Monoclinic RhIr2Te6 from first principles

The starting structure is a calculated one, made by putting other elements into a structure from the Materials Project or the Crystallography Open Database and relaxing it with the learned potential PET-OMat.

Structure relaxed by r2SCAN in our DFT code. Relaxed separately: PBEsol (our DFT code), the machine-learned potential PET-MAD-S 1.6 and the hybrid HISS (our DFT code).

Computing times, on virtual CPUs of a shared AMD EPYC server
Method | k-points | One run
r2SCAN (our DFT code) | 7×6×7 | 81 s on 2 CPUs
r2SCAN (VASP) | 7×6×7 | not given
PBEsol (our DFT code) | 7×6×7 | 71 s on 2 CPUs
TASK (VASP) | 7×6×7 | not given
r2SCAN+SOC (our DFT code) | 7×6×7 | 1.8 min on 4 CPUs
HISS (our DFT code) | 7×6×7 | 71 s on 12 CPUs
HSE06 (our DFT code) | 7×6×7 | 55 s on 12 CPUs
PET-MAD-S 1.6 | n/a | under 1 s on 1 CPU
One run is the wall time to compute the 9-atom cell from scratch, at fixed geometry with those k-points, plus any analysis of its bands, orbitals and charges, which differs between methods.

HISS tends to make a metal's bands too wide and its moments too large, so a GGA is often nearer to measurement. HISS is a doubly range-separated hybrid on PBE, with exact exchange only at middle range. The density of states is a broadened average over interpolated bands, and can be 20% or more from the value at the Fermi level itself.

data_RhIr2Te6
_symmetry_space_group_name_H-M 'C2/m'
_symmetry_Int_Tables_number 12
_cell_length_a 20.036
_cell_length_b 4.027
_cell_length_c 5.41
_cell_angle_alpha 90
_cell_angle_beta 90.3
_cell_angle_gamma 90
loop_
_atom_site_label
_atom_site_fract_x
_atom_site_fract_y
_atom_site_fract_z
Rh1 0 0 0
Te1 0.1205 0 0.2114
Te2 0.2184 0 0.7372
Te3 0.456 0 0.2814
Ir1 0.3407 0 0.5061

Property | Method and value
Formation energy (eV/atom) | r2SCAN gives −0.384, PBEsol gives −0.344, PET-MAD-S 1.6 gives −0.382
Bulk modulus (GPa) | PBEsol gives 97, PET-MAD-S 1.6 gives 79
Density of states within 0.4 eV of E_F (states/eV per atom) | r2SCAN gives 0.27, PBEsol gives 0.29, HISS gives 0.17
Shear modulus (GPa) | PBEsol gives 50, PET-MAD-S 1.6 gives 40

At 0 K, PBEsol finds no imaginary vibration at the zone centre.